Crystal record: In2GaN3 (P-4m2)

The starting structure is that of InN (F-43m), with 1/3 of the In replaced by Ga in one ordered arrangement.

How was it computed?
We optimised the atoms and lattice with plane-wave HSE06 in our DFT code, keeping the symmetry. For comparison we relaxed it with r2SCAN (our DFT code) and the machine-learned potential PET-OMAD-S+D3(BJ).

Computing times, on virtual CPUs of a shared AMD EPYC server
Method | k-points | One run
HSE06 (our DFT code) | 7×7×2 | 1.9 min on 2 CPUs
HSE06 (VASP) | 5×5×1 | not given
r2SCAN (our DFT code) | 7×7×2 | 50 s on 1 CPU
MS2 (VASP) | 7×7×2 | not given
r2SCAN0 (VASP) | 4×4×1 | not given
PET-OMAD-S+D3(BJ) | n/a | under 1 s on 1 CPU
One run is the wall time to compute the 12-atom cell from scratch, at fixed geometry with those k-points, plus any analysis of its bands, orbitals and charges, which differs between methods. Semilocal runs correct the energies, forces and stresses of HSE06 (VASP) for a coarse k-mesh, and a single run's time leaves them out.

Where are the atoms?
The crystal is tetragonal (P-4m2). Its primitive cell in POSCAR format:
In2GaN3
1.0
3.3978 0 0
0 3.3978 0
0 0 14.5508
N Ga In
6 2 4
Direct
0 0.5 0.2315
0.5 0 0.4106
0 0.5 0.5894
0.5 0 0.7685
0 0.5 0.9103
0.5 0 0.0897
0.5 0.5 0.1606
0.5 0.5 0.8394
0 0 0
0 0 0.3212
0.5 0.5 0.5
0 0 0.6788

What is known of its stability?
At 0 K, PBEsol in our DFT code finds no imaginary vibration at the zone centre.

What does the calculation predict?
Band gap (eV): HSE06 gives 1.02, r2SCAN gives 0.31
Formation energy (eV/atom): HSE06 gives −0.081, r2SCAN gives −0.227, PET-OMAD-S+D3(BJ) gives −0.230
Volume per atom (Å³): HSE06 gives 14.00, r2SCAN gives 14.08, PET-OMAD-S+D3(BJ) gives 13.78
Bulk modulus (GPa): PET-OMAD-S+D3(BJ) gives 152

In HSE06 the gap is direct; the valence edge is mainly N p; the conduction edge is mainly N s and In s. In VASP, HSE06 gives a formation energy of −0.125 eV/atom. r2SCAN0 typically makes a semiconductor's gap 0.7 eV too wide. The hybrid r2SCAN0 in the program VASP disagrees on the band gap, giving 1.99 eV. The tight-binding model GFN1-xTB disagrees on the bulk modulus, giving 84 GPa.